Relaxed structures: WRh5

Films of WRh5 with (10-10) faces were cut to different thicknesses. Each has the bulk's composition, and bare surfaces. Indices refer to the conventional cell of the ordered crystal (P-62m). On the hexagonal axes of the simpler crystal in which Rh and W aren't told apart, (10-10) is of the type {11-20}. The in-plane lattice was held at the bulk's, and all atoms relaxed.

WRh5 (P-62m), relaxed in PBEsol:
{"group": "P-62m", "cell": {"a": 4.696, "c": 4.324}, "sites": [["Rh", "2c", "1/3", "2/3", 0], ["Rh", "3g", 0, 0.3357, 0.5], ["W", "1a", 0, 0, 0]]}

The (10-10) surface of WRh5 (P-62m), 4.1 Å film, relaxed in r2SCAN:
6
Lattice="4.3424 0 0 0 4.718 0 0 0 15.7304" pbc="T T F"
Rh 0 0.006 6.603
Rh 2.171 3.121 6.585
Rh 2.171 0.783 7.865
W 0 2.398 7.865
Rh 0 0.006 9.127
Rh 2.171 3.121 9.145

The (10-10) surface of WRh5 (P-62m), 4.1 Å film, relaxed in PBEsol:
6
Lattice="4.324 0 0 0 4.696 0 0 0 15.7304" pbc="T T F"
Rh 2.162 3.114 6.581
Rh 0 4.695 6.603
Rh 2.162 0.781 7.865
W 0 2.384 7.865
Rh 2.162 3.114 9.15
Rh 0 4.695 9.127

The (10-10) surface of WRh5 (P-62m), 8.1 Å film, relaxed in r2SCAN:
12
Lattice="4.3424 0 0 0 4.718 0 0 0 19.7977" pbc="T T F"
Rh 0 0.117 6.549
Rh 2.171 3.111 6.619
Rh 2.171 0.764 7.861
W 0 2.346 7.867
Rh 2.171 3.122 9.231
Rh 0 4.694 9.219
Rh 2.171 0.763 10.567
Rh 0 2.335 10.578
Rh 2.171 3.123 11.936
W 0 4.705 11.931
Rh 2.171 0.752 13.179
Rh 0 2.476 13.248

The (10-10) surface of WRh5 (P-62m), 8.1 Å film, relaxed in PBEsol:
12
Lattice="4.324 0 0 0 4.696 0 0 0 19.7977" pbc="T T F"
Rh 0 0.094 6.573
Rh 2.162 3.098 6.623
Rh 2.162 0.765 7.871
W 0 2.341 7.868
Rh 2.162 3.115 9.238
Rh 0 4.675 9.23
Rh 2.162 0.767 10.56
Rh 0 2.327 10.568
Rh 2.162 3.113 11.926
W 0 4.689 11.93
Rh 2.162 0.75 13.175
Rh 0 2.442 13.225

The (10-10) surface of WRh5 (P-62m), 12.2 Å film, relaxed in r2SCAN:
18
Lattice="4.3424 0 0 0 4.718 0 0 0 23.8649" pbc="T T F"
Rh 0 0.162 6.514
Rh 2.171 3.105 6.591
Rh 2.171 0.756 7.851
W 0 2.352 7.862
Rh 2.171 3.128 9.233
Rh 0 4.706 9.171
Rh 2.171 0.765 10.577
Rh 0 2.346 10.561
Rh 2.171 3.12 11.932
W 0 4.699 11.932
Rh 2.171 0.765 13.288
Rh 0 2.346 13.304
Rh 2.171 3.128 14.632
Rh 0 4.706 14.694
Rh 2.171 0.756 16.014
W 0 2.352 16.003
Rh 2.171 3.105 17.274
Rh 0 0.162 17.351

The (10-10) surface of WRh5 (P-62m), 12.2 Å film, relaxed in PBEsol:
18
Lattice="4.324 0 0 0 4.696 0 0 0 23.8649" pbc="T T F"
Rh 0 0.13 6.552
Rh 2.162 3.092 6.608
Rh 2.162 0.757 7.873
W 0 2.346 7.873
Rh 2.162 3.119 9.247
Rh 0 4.687 9.197
Rh 2.162 0.768 10.58
Rh 0 2.337 10.566
Rh 2.162 3.109 11.932
W 0 4.682 11.932
Rh 2.162 0.768 13.284
Rh 0 2.337 13.299
Rh 2.162 3.119 14.617
Rh 0 4.687 14.668
Rh 2.162 0.757 15.992
W 0 2.346 15.991
Rh 0 0.13 17.313
Rh 2.162 3.092 17.257

The (10-10) surface of WRh5 (P-62m), 16.3 Å film, relaxed in r2SCAN:
24
Lattice="4.3424 0 0 0 4.718 0 0 0 27.9322" pbc="T T F"
Rh 0 0.175 6.497
Rh 2.171 3.105 6.579
Rh 2.171 0.755 7.834
W 0 2.355 7.85
Rh 2.171 3.134 9.225
Rh 0 4.71 9.158
Rh 0 2.351 10.548
Rh 2.171 0.77 10.559
Rh 2.171 3.124 11.92
W 0 4.705 11.929
Rh 2.171 0.776 13.289
Rh 0 2.348 13.28
Rh 2.171 3.135 14.643
Rh 0 4.707 14.652
Rh 2.171 0.765 16.012
W 0 2.346 16.003
Rh 2.171 3.129 17.373
Rh 0 4.71 17.384
Rh 2.171 0.775 18.707
Rh 0 2.351 18.774
Rh 2.171 3.114 20.098
W 0 4.714 20.083
Rh 2.171 0.746 21.353
Rh 0 2.534 21.435

The (10-10) surface of WRh5 (P-62m), 16.3 Å film, relaxed in PBEsol:
24
Lattice="4.324 0 0 0 4.696 0 0 0 27.9322" pbc="T T F"
Rh 0 0.141 6.546
Rh 2.162 3.092 6.606
Rh 2.162 0.756 7.868
W 0 2.348 7.871
Rh 2.162 3.123 9.248
Rh 0 4.69 9.197
Rh 2.162 0.772 10.574
Rh 0 2.34 10.564
Rh 2.162 3.112 11.93
W 0 4.686 11.938
Rh 2.162 0.777 13.296
Rh 0 2.34 13.284
Rh 2.162 3.125 14.637
Rh 0 4.688 14.648
Rh 2.162 0.764 16.003
W 0 2.338 15.995
Rh 2.162 3.12 17.358
Rh 0 4.688 17.368
Rh 2.162 0.775 18.684
Rh 0 2.342 18.735
W 0 0 20.061
Rh 2.162 3.104 20.065
Rh 2.162 0.744 21.326
Rh 0 2.489 21.386
